Computed properties of AlHf4N4 (I4/m)

This crystal was modelled from ScHf4N4 (I4/m) by replacing Sc by Al.

Our DFT code relaxed the cell in r2SCAN, with our DFT code's soft PAW datasets, plane waves to 500 eV, Gaussian smearing of 0.1 eV. A copy was also relaxed with PBEsol (our DFT code), the machine-learned potential PET-OMat-S and the hybrid HISS (our DFT code).

Computing times, on virtual CPUs of a shared Intel Xeon server
Method | k-points | One run
r2SCAN (our DFT code) | 8×8×8 | 3.2 min on 2 CPUs
PBEsol (our DFT code) | 8×8×8 | 2.5 min on 1 CPU
TPSS (VASP) | 8×8×8 | not given
r2SCAN-L (VASP) | 8×8×8 | not given
HSE06 (our DFT code) | 8×8×8 | 5.9 min on 8 CPUs
HISS (our DFT code) | 8×8×8 | 5.2 min on 8 CPUs
PET-OMat-S | n/a | under 1 s on 1 CPU
One run is the wall time to compute the 9-atom cell from scratch, at fixed geometry with those k-points, plus any analysis of its bands, orbitals and charges, which differs between methods.

HISS tends to make a metal's bands too wide and its moments too large, so a GGA is often nearer to measurement. HISS is a doubly range-separated hybrid on PBE, with exact exchange only at middle range. The density of states is a broadened average over interpolated bands, and can be 20% or more from the value at the Fermi level itself.

{"space_group": "I4/m (No. 87)", "abc_angstrom": [6.996, 6.996, 4.509], "angles": [90, 90, 90], "sites": [["N", "8h", 0.2899, 0.0949, 0], ["Al", "2a", 0, 0, 0], ["Hf", "8h", 0.1982, 0.3995, 0]]}

Property | r2SCAN | PBEsol | PET-OMat-S | HISS
Formation energy (eV/atom) | −1.414 | −1.429 | −1.387 | n/a
Volume per atom (Å³) | 12.26 | 12.10 | 12.51 | 12.13
Bulk modulus (GPa) | n/a | 213 | 180 | n/a
Density of states at E_F (states/eV per atom) | 0.42 | 0.42 | n/a | 0.34
Shear modulus (GPa) | n/a | 96 | 70 | n/a
Debye temperature from elasticity (K) | n/a | 408 | 351 | n/a
Highest phonon at Γ (cm⁻¹) | 551 | 564 | 536 | n/a

It has no band gap in r2SCAN, and the states at the Fermi level are mainly Hf d. It has none in HSE06 or HISS either.

At 0 K, r2SCAN finds no imaginary vibration at the zone centre.